Ti3Fe5RuGe3 (Imm2)

This crystal was built from TiFe2Si (Fm-3m) by replacing 16.7% of the Fe by Ru in an ordered pattern, then replacing Si by Ge.

The geometry is from HSE06 (420 eV cutoff) under symmetry constraints. Values from r2SCAN, the machine-learned potential PET-OMat-S+D3(BJ) and PBEsol follow a separate relaxation.

Computing times, on virtual CPUs of a shared AMD EPYC server
Method | k-points | One run
HSE06 | 4×4×4 | 1.9 min on 2 CPUs
PBEsol | 7×7×7 | 1.9 min on 1 CPU
r2SCAN | 7×7×7 | 2.8 min on 1 CPU
r2SCAN (second run) | 7×7×7 | 1.9 min on 1 CPU
DD-RSH-CAM | 4×4×4 | 89 s on 2 CPUs
PET-OMat-S+D3(BJ) | n/a | under 1 s on 1 CPU
PBEsol+DMFT (w2dynamics) | 8×8×8 | not given
One run is the wall time to compute the 12-atom cell from scratch, at fixed geometry with those k-points, plus any analysis of its bands, orbitals and charges, which differs between methods. One run of DD-RSH-CAM leaves out the run for its permittivity. Semilocal runs correct the energies, forces and stresses of HSE06 for a coarse k-mesh, and a single run's time leaves them out. DMFT's k-points and times are for primitive cells, which can have fewer atoms, and one run covers its bands and all the iterations of its loop.

The properties listed below are for a state with no moment on Fe. The HSE06 k-mesh is coarse, which can put its gap about 0.05 eV off.

The crystal is orthorhombic, Imm2 (No. 44), with a = 4.082 Å, b = 12.243 Å, c = 5.779 Å. Its sites are Ge 4d (0, 0.3308, 0.503), 2a (0, 0, 0.493); Ti 4d (0, 0.3305, 0.996), 2a (0, 0, 0.008); Ru 2b (0, 1/2, 0.250); Fe 4d (0, 0.1670, 0.250), 4d (0, 0.1674, 0.750), 2b (1/2, 0, 0.251).

Property | HSE06 | r2SCAN | PET-OMat-S+D3(BJ) | PBEsol
Band gap (eV) | 1.61 | 0.42 | n/a | 0.04
Formation energy (eV/atom) | −0.223 | −0.353 | −0.586 | −0.583
Volume per atom (Å³) | 12.03 | 12.17 | 12.05 | 12.02
Bulk modulus (GPa) | 243 | 234 | 223 | 236
Harmonic-mean hole mass (m_e) | n/a | 0.34 | n/a | n/a
Shear modulus (GPa) | 162 | 142 | 134 | 131
Debye temperature from elasticity (K) | 627 | 589 | 572 | 566

In HSE06 the gap is nearly direct in this ordered cell. Dynamical mean-field theory (PBEsol+DMFT in w2dynamics; U = 6.6 eV and J = 0.82 eV on Fe d; U = 4.7 eV and J = 0.62 eV on Ru d; U = 3.7 eV and J = 0.57 eV on Ti d) describes the paramagnet at 600 K. Such results depend on U and J. The paramagnet is a semimetal, or has a gap too narrow to survive at this temperature. It has no large unscreened d moment.

At 0 K, PBEsol finds no imaginary vibration at the zone centre.